Relaxed structures: Y2Hf2O5Se2

In Y2Hf2O5Se2 at 4 GPa, every Y atom was replaced by Sc, In or La. Each began in the structure of Y2Hf2O5Se2, and the atoms and the lattice relaxed at 4 GPa within its symmetry.

Sc2Hf2O5Se2 (I4/mmm), at 4 GPa, relaxed in r2SCAN (VASP):
{"group": "I4/mmm", "cell": {"a": 3.805, "c": 23.618}, "sites": [["Hf", "4e", 0, 0, 0.0817], ["O", "2a", 0, 0, 0], ["O", "8g", 0, 0.5, 0.1086], ["Sc", "4e", 0, 0, 0.3311], ["Se", "4e", 0, 0, 0.2108]]}

Sc2Hf2O5Se2 (I4/mmm), at 4 GPa, relaxed in PBEsol (VASP):
{"group": "I4/mmm", "cell": {"a": 3.784, "c": 23.476}, "sites": [["Hf", "4e", 0, 0, 0.0822], ["O", "2a", 0, 0, 0], ["O", "8g", 0, 0.5, 0.1098], ["Sc", "4e", 0, 0, 0.3307], ["Se", "4e", 0, 0, 0.2118]]}

In2Hf2O5Se2 (I4/mmm), at 4 GPa, relaxed in r2SCAN (VASP):
{"group": "I4/mmm", "cell": {"a": 3.808, "c": 25.18}, "sites": [["Hf", "4e", 0, 0, 0.0765], ["In", "4e", 0, 0, 0.337], ["O", "2a", 0, 0, 0], ["O", "8g", 0, 0.5, 0.102], ["Se", "4e", 0, 0, 0.2043]]}

In2Hf2O5Se2 (I4/mmm), at 4 GPa, relaxed in PBEsol (VASP):
{"group": "I4/mmm", "cell": {"a": 3.804, "c": 24.895}, "sites": [["Hf", "4e", 0, 0, 0.0773], ["In", "4e", 0, 0, 0.3354], ["O", "2a", 0, 0, 0], ["O", "8g", 0, 0.5, 0.1031], ["Se", "4e", 0, 0, 0.2062]]}

La2Hf2O5Se2 (I4/mmm), at 4 GPa, relaxed in r2SCAN (VASP):
{"group": "I4/mmm", "cell": {"a": 4.018, "c": 24.352}, "sites": [["Hf", "4e", 0, 0, 0.0786], ["La", "4e", 0, 0, 0.335], ["O", "2a", 0, 0, 0], ["O", "8g", 0, 0.5, 0.0988], ["Se", "4e", 0, 0, 0.2048]]}

La2Hf2O5Se2 (I4/mmm), at 4 GPa, relaxed in PBEsol (VASP):
{"group": "I4/mmm", "cell": {"a": 3.998, "c": 24.083}, "sites": [["Hf", "4e", 0, 0, 0.0795], ["La", "4e", 0, 0, 0.3341], ["O", "2a", 0, 0, 0], ["O", "8g", 0, 0.5, 0.1001], ["Se", "4e", 0, 0, 0.2058]]}
